Tetragonal Cu2CdGeO4 from first principles

Cu2CdGeO4 was modelled from Cu2CdSnO4 (I4mm; itself made from SnO by substitution) by replacing Sn by Ge.

How was it computed?
VASP relaxed the cell in r2SCAN, with PBE PAW potentials (O, Cu, Ge_d, Cd), a 520 eV cutoff, Gaussian smearing of 0.1 eV. A copy was also relaxed with PBEsol (VASP) and the machine-learned potential SevenNet-0.

Computing times, on virtual CPUs of a shared Intel Xeon server
Method | k-points | One run
r2SCAN (VASP) | 9×9×9 | not given
r2SCAN (GPAW) | 9×9×9 | 5.8 min on 8 CPUs
PBEsol (VASP) | 9×9×9 | not given
MS2 (VASP) | 9×9×9 | not given
SevenNet-0 | n/a | under 1 s on 1 CPU
One run is the wall time to compute the 8-atom cell from scratch, at fixed geometry with those k-points, plus any analysis of its bands, orbitals and charges, which differs between methods.

A machine-learned potential finds that this structure, once disturbed, distorts and gains at least 41 meV per atom. The density of states is a broadened average over interpolated bands, and can be 20% or more from the value at the Fermi level itself.

Where are the atoms?
The crystal is tetragonal, I4mm (No. 107), with a = 5.463 Å, c = 6.550 Å. Its sites are O 8c (0.270, 0.270, 0.219); Cu 4b (0, 1/2, 0.188); Cd 2a (0, 0, 0.387); Ge 2a (0, 0, 0.862).

What does the calculation predict?
Method | Formation energy (eV/atom) | Volume per atom (Å³) | Density of states at E_F (states/eV per atom)
r2SCAN | −0.838 | 12.22 | 0.37
PBEsol | −0.761 | 11.94 | 0.37
SevenNet-0 | n/a | 12.22 | n/a

It has no band gap in r2SCAN, and the states at the Fermi level are mainly O p and Cu d.

What is known of its stability?
At 0 K, SevenNet-0 finds it unstable, with imaginary vibration at the zone centre (down to 188i cm⁻¹).